Crystal record: K4P3Cl3 (Cm)

This crystal was derived from K4P3Br3 (Cm; itself made from K2Se3 by substitution) by replacing Br by Cl.

How was it computed?
The geometry is from PBE (VASP, 450 eV cutoff) under symmetry constraints. Single-point runs followed with the hybrid HSE06@PBE (GPAW). Values from the machine-learned potential PET-OMAD-S follow a separate relaxation.

Computing times, on virtual CPUs of a shared server
Method | k-points | One run
PBE (VASP) | 4×4×3 | not given
HSE06@PBE (GPAW) | 2×2×2 | 84 s on 4 CPUs
PET-OMAD-S | n/a | under 1 s on 1 CPU
One run is the wall time to compute the 10-atom cell from scratch, at fixed geometry with those k-points, plus any analysis of its bands, orbitals and charges, which differs between methods.

A machine-learned potential finds that this structure, once disturbed, distorts and gains at least 40 meV per atom. The formation energy's elemental references include orthorhombic P. In PBE, the conduction edge lies off the points of symmetry and was only roughly located, which at times puts the electron mass 10% or more off.

Where are the atoms?
data_K4P3Cl3
_symmetry_space_group_name_H-M 'Cm'
_symmetry_Int_Tables_number 8
_cell_length_a 12.288
_cell_length_b 8.11
_cell_length_c 8.954
_cell_angle_alpha 90
_cell_angle_beta 111.91
_cell_angle_gamma 90
loop_
_atom_site_label
_atom_site_fract_x
_atom_site_fract_y
_atom_site_fract_z
P1 0.1343 0 0.086
P2 0.119 0.2402 0.0679
K1 0.9842 0 0.6955
K2 0.8795 0 0.1526
K3 0.6221 0 0.3965
K4 0.4933 0 0.7103
Cl1 0.7579 0 0.7666
Cl2 0.4453 0.2488 0.4405

What does the calculation predict?
Property | PBE | HSE06@PBE | PET-OMAD-S
Band gap (eV) | 1.94 | 2.71 | n/a
Formation energy (eV/atom) | −1.028 | n/a | −0.974
Volume per atom (Å³) | 41.39 | n/a | 36.28
Harmonic-mean electron mass (m_e) | 1.466 | n/a | n/a

In PBE the gap is direct; the valence edge is mainly P p; the conduction edge is mainly P p.

What is known of its stability?
At 0 K, PET-OMAD-S finds a vibration that is very soft or unstable.